Relaxed structures: Hf2S

In Hf2S, one Hf atom in 16 was replaced by Mg, Mn or Sb. All runs used one cell of 24 atoms, in which the atoms and the lattice relaxed.

Hf2S (P63/mmc), relaxed in r2SCAN+rVV10:
{"group": "P6_3/mmc", "cell": {"a": 3.369, "c": 11.715}, "sites": [["Hf", "4f", "1/3", "2/3", 0.6003], ["S", "2b", 0, 0, 0.25]]}

Hf2S (P63/mmc), relaxed in HSE03:
{"group": "P6_3/mmc", "cell": {"a": 3.383, "c": 11.75}, "sites": [["Hf", "4f", "1/3", "2/3", 0.601], ["S", "2b", 0, 0, 0.25]]}

Mg substituting for Hf in Hf2S (P63/mmc), 1 in 16, relaxed in r2SCAN:
{"group": "P3m1", "cell": {"a": 6.752, "c": 11.788}, "sites": [["Hf", "1a", 0, 0, 0.3999], ["Hf", "1c", "2/3", "1/3", 0.6002], ["Hf", "1c", "2/3", "1/3", 0.8982], ["Hf", "3d", 0.1665, 0.333, 0.8996], ["Hf", "3d", 0.1667, 0.3334, 0.5997], ["Hf", "3d", 0.5005, 0.0011, 0.4006], ["Hf", "3d", 0.5019, 0.0038, 0.0982], ["Mg", "1a", 0, 0, 0.0981], ["S", "1b", "1/3", "2/3", 0.2485], ["S", "1b", "1/3", "2/3", 0.7497], ["S", "3d", 0.3321, 0.1661, 0.7497], ["S", "3d", 0.3363, 0.1682, 0.254]]}

Mg substituting for Hf in Hf2S (P63/mmc), 1 in 16, relaxed in PBEsol:
{"group": "P3m1", "cell": {"a": 6.68, "c": 11.709}, "sites": [["Hf", "1a", 0, 0, 0.3996], ["Hf", "1c", "2/3", "1/3", 0.6013], ["Hf", "1c", "2/3", "1/3", 0.8966], ["Hf", "3d", 0.1665, 0.333, 0.6007], ["Hf", "3d", 0.1669, 0.3338, 0.8985], ["Hf", "3d", 0.5003, 0.0005, 0.3998], ["Hf", "3d", 0.5027, 0.0054, 0.0993], ["Mg", "1a", 0, 0, 0.0981], ["S", "1b", "1/3", "2/3", 0.2479], ["S", "1b", "1/3", "2/3", 0.7494], ["S", "3d", 0.3318, 0.1659, 0.75], ["S", "3d", 0.3367, 0.1683, 0.254]]}

Mg substituting for Hf in Hf2S (P63/mmc), 1 in 16, relaxed in r2SCAN+rVV10:
{"group": "P3m1", "cell": {"a": 6.727, "c": 11.76}, "sites": [["Hf", "1a", 0, 0, 0.4], ["Hf", "1c", "2/3", "1/3", 0.6002], ["Hf", "1c", "2/3", "1/3", 0.898], ["Hf", "3d", 0.1664, 0.3328, 0.8996], ["Hf", "3d", 0.1667, 0.3334, 0.5998], ["Hf", "3d", 0.5005, 0.0011, 0.4006], ["Hf", "3d", 0.5019, 0.0039, 0.0983], ["Mg", "1a", 0, 0, 0.0983], ["S", "1b", "1/3", "2/3", 0.2485], ["S", "1b", "1/3", "2/3", 0.7498], ["S", "3d", 0.3321, 0.166, 0.7496], ["S", "3d", 0.3361, 0.1681, 0.2538]]}

Mg substituting for Hf in Hf2S (P63/mmc), 1 in 16, relaxed in HSE06:
{"group": "P3m1", "cell": {"a": 6.748, "c": 11.806}, "sites": [["Hf", "1a", 0, 0, 0.3997], ["Hf", "1c", "2/3", "1/3", 0.6004], ["Hf", "1c", "2/3", "1/3", 0.8981], ["Hf", "3d", 0.1662, 0.3325, 0.8994], ["Hf", "3d", 0.1667, 0.3334, 0.5999], ["Hf", "3d", 0.5007, 0.0014, 0.4006], ["Hf", "3d", 0.5017, 0.0034, 0.0984], ["Mg", "1a", 0, 0, 0.0972], ["S", "1b", "1/3", "2/3", 0.2487], ["S", "1b", "1/3", "2/3", 0.7498], ["S", "3d", 0.3321, 0.166, 0.7496], ["S", "3d", 0.3364, 0.1682, 0.2541]]}

Mn substituting for Hf in Hf2S (P63/mmc), 1 in 16, spin-polarized, relaxed in r2SCAN:
{"group": "P3m1", "cell": {"a": 6.738, "c": 11.752}, "sites": [["Hf", "1a", 0, 0, 0.3994], ["Hf", "1c", "2/3", "1/3", 0.6003], ["Hf", "1c", "2/3", "1/3", 0.8983], ["Hf", "3d", 0.1648, 0.3295, 0.9015], ["Hf", "3d", 0.1669, 0.3339, 0.5998], ["Hf", "3d", 0.5009, 0.0017, 0.4], ["Hf", "3d", 0.5024, 0.0048, 0.0991], ["Mn", "1a", 0, 0, 0.0936], ["S", "1b", "1/3", "2/3", 0.2485], ["S", "1b", "1/3", "2/3", 0.7515], ["S", "3d", 0.3318, 0.1659, 0.7501], ["S", "3d", 0.3341, 0.1671, 0.2523]]}

Mn substituting for Hf in Hf2S (P63/mmc), 1 in 16, spin-polarized, relaxed in PBEsol:
{"group": "P3m1", "cell": {"a": 6.656, "c": 11.646}, "sites": [["Hf", "1a", 0, 0, 0.3987], ["Hf", "1c", "2/3", "1/3", 0.6013], ["Hf", "1c", "2/3", "1/3", 0.897], ["Hf", "3d", 0.1637, 0.3274, 0.9022], ["Hf", "3d", 0.1673, 0.3346, 0.6008], ["Hf", "3d", 0.501, 0.002, 0.3981], ["Hf", "3d", 0.5029, 0.0059, 0.1001], ["Mn", "1a", 0, 0, 0.0975], ["S", "1b", "1/3", "2/3", 0.2481], ["S", "1b", "1/3", "2/3", 0.753], ["S", "3d", 0.331, 0.1655, 0.2499], ["S", "3d", 0.3311, 0.1656, 0.7504]]}

Mn substituting for Hf in Hf2S (P63/mmc), 1 in 16, spin-polarized, relaxed in r2SCAN+rVV10:
{"group": "P3m1", "cell": {"a": 6.712, "c": 11.725}, "sites": [["Hf", "1a", 0, 0, 0.3994], ["Hf", "1c", "2/3", "1/3", 0.6003], ["Hf", "1c", "2/3", "1/3", 0.8982], ["Hf", "3d", 0.1646, 0.3293, 0.9017], ["Hf", "3d", 0.167, 0.334, 0.5998], ["Hf", "3d", 0.5008, 0.0017, 0.3999], ["Hf", "3d", 0.5024, 0.0048, 0.0991], ["Mn", "1a", 0, 0, 0.0942], ["S", "1b", "1/3", "2/3", 0.2485], ["S", "1b", "1/3", "2/3", 0.7517], ["S", "3d", 0.3317, 0.1659, 0.7501], ["S", "3d", 0.3337, 0.1669, 0.252]]}

Mn substituting for Hf in Hf2S (P63/mmc), 1 in 16, spin-polarized, relaxed in HSE03:
{"group": "P3m1", "cell": {"a": 6.743, "c": 11.789}, "sites": [["Hf", "1a", 0, 0, 0.3992], ["Hf", "1c", "2/3", "1/3", 0.6008], ["Hf", "1c", "2/3", "1/3", 0.8978], ["Hf", "3d", 0.1653, 0.3307, 0.9003], ["Hf", "3d", 0.1668, 0.3336, 0.6002], ["Hf", "3d", 0.5008, 0.0015, 0.4], ["Hf", "3d", 0.5022, 0.0044, 0.0992], ["Mn", "1a", 0, 0, 0.0941], ["S", "1b", "1/3", "2/3", 0.2486], ["S", "1b", "1/3", "2/3", 0.7508], ["S", "3d", 0.3319, 0.166, 0.75], ["S", "3d", 0.3354, 0.1677, 0.2532]]}

Mn substituting for Hf in Hf2S (P63/mmc), 1 in 16, spin-polarized, relaxed in HSE06:
{"group": "P3m1", "cell": {"a": 6.739, "c": 11.787}, "sites": [["Hf", "1a", 0, 0, 0.3993], ["Hf", "1c", "2/3", "1/3", 0.6006], ["Hf", "1c", "2/3", "1/3", 0.898], ["Hf", "3d", 0.1652, 0.3305, 0.9005], ["Hf", "3d", 0.1668, 0.3337, 0.6], ["Hf", "3d", 0.5008, 0.0016, 0.4002], ["Hf", "3d", 0.5021, 0.0043, 0.099], ["Mn", "1a", 0, 0, 0.0941], ["S", "1b", "1/3", "2/3", 0.2486], ["S", "1b", "1/3", "2/3", 0.7508], ["S", "3d", 0.3319, 0.166, 0.7499], ["S", "3d", 0.3354, 0.1677, 0.2533]]}

Sb substituting for Hf in Hf2S (P63/mmc), 1 in 16, relaxed in r2SCAN:
{"group": "P3m1", "cell": {"a": 6.747, "c": 11.95}, "sites": [["Hf", "1a", 0, 0, 0.4015], ["Hf", "1c", "2/3", "1/3", 0.6022], ["Hf", "1c", "2/3", "1/3", 0.8995], ["Hf", "3d", 0.1653, 0.3306, 0.6014], ["Hf", "3d", 0.1731, 0.3461, 0.8906], ["Hf", "3d", 0.5004, 0.0008, 0.404], ["Hf", "3d", 0.5042, 0.0083, 0.104], ["S", "1b", "1/3", "2/3", 0.2469], ["S", "1b", "1/3", "2/3", 0.7442], ["S", "3d", 0.3336, 0.1668, 0.7508], ["S", "3d", 0.3425, 0.1713, 0.2634], ["Sb", "1a", 0, 0, 0.0628]]}

Sb substituting for Hf in Hf2S (P63/mmc), 1 in 16, relaxed in PBEsol:
{"group": "P3m1", "cell": {"a": 6.663, "c": 11.879}, "sites": [["Hf", "1a", 0, 0, 0.4019], ["Hf", "1c", "2/3", "1/3", 0.6023], ["Hf", "1c", "2/3", "1/3", 0.8979], ["Hf", "3d", 0.0006, 0.5003, 0.4024], ["Hf", "3d", 0.1653, 0.3306, 0.6025], ["Hf", "3d", 0.1729, 0.3457, 0.8899], ["Hf", "3d", 0.5048, 0.0096, 0.1069], ["S", "1b", "1/3", "2/3", 0.248], ["S", "1b", "1/3", "2/3", 0.7436], ["S", "3d", 0.3343, 0.1671, 0.7506], ["S", "3d", 0.3397, 0.1698, 0.2621], ["Sb", "1a", 0, 0, 0.0631]]}

Sb substituting for Hf in Hf2S (P63/mmc), 1 in 16, relaxed in r2SCAN+rVV10:
{"group": "P3m1", "cell": {"a": 6.718, "c": 11.927}, "sites": [["Hf", "1a", 0, 0, 0.4017], ["Hf", "1c", "2/3", "1/3", 0.6021], ["Hf", "1c", "2/3", "1/3", 0.8993], ["Hf", "3d", 0.1653, 0.3306, 0.6015], ["Hf", "3d", 0.1729, 0.3459, 0.8907], ["Hf", "3d", 0.5003, 0.0005, 0.4039], ["Hf", "3d", 0.5042, 0.0083, 0.1043], ["S", "1b", "1/3", "2/3", 0.2472], ["S", "1b", "1/3", "2/3", 0.7442], ["S", "3d", 0.3337, 0.1668, 0.7507], ["S", "3d", 0.3418, 0.1709, 0.263], ["Sb", "1a", 0, 0, 0.063]]}

Sb substituting for Hf in Hf2S (P63/mmc), 1 in 16, relaxed in HSE06:
{"group": "P3m1", "cell": {"a": 6.744, "c": 11.964}, "sites": [["Hf", "1a", 0, 0, 0.401], ["Hf", "1c", "2/3", "1/3", 0.6027], ["Hf", "1c", "2/3", "1/3", 0.8995], ["Hf", "3d", 0.1655, 0.331, 0.6016], ["Hf", "3d", 0.1723, 0.3446, 0.8906], ["Hf", "3d", 0.5008, 0.0017, 0.404], ["Hf", "3d", 0.5036, 0.0072, 0.1033], ["S", "1b", "1/3", "2/3", 0.2468], ["S", "1b", "1/3", "2/3", 0.745], ["S", "3d", 0.3332, 0.1666, 0.7508], ["S", "3d", 0.3428, 0.1714, 0.2631], ["Sb", "1a", 0, 0, 0.0648]]}
